Relaxed structures: SnGe7

In SnGe7, every Sn atom was replaced by Si or Pb. Each began in the structure of SnGe7, and the atoms and the lattice relaxed within its symmetry.

SnGe7 (Pmm2), relaxed in LDA (CP2K):
{"group": "Pmm2", "cell": {"a": 4.028, "b": 8.07, "c": 5.698}, "sites": [["Ge", "1a", 0, 0, 0.0263], ["Ge", "1b", 0, 0.5, 0.9916], ["Ge", "1d", 0.5, 0.5, 0.7483], ["Ge", "2g", 0, 0.2575, 0.2497], ["Ge", "2h", 0.5, 0.2623, 0.4919], ["Sn", "1c", 0.5, 0, 0.7506]]}

PbGe7 (Pmm2), relaxed in LDA (CP2K):
{"group": "Pmm2", "cell": {"a": 4.045, "b": 8.117, "c": 5.742}, "sites": [["Ge", "1a", 0, 0, 0.0344], ["Ge", "1b", 0, 0.5, 0.9896], ["Ge", "1d", 0.5, 0.5, 0.7485], ["Ge", "2g", 0, 0.2595, 0.2495], ["Ge", "2h", 0.5, 0.2661, 0.4896], ["Pb", "1c", 0.5, 0, 0.7494]]}
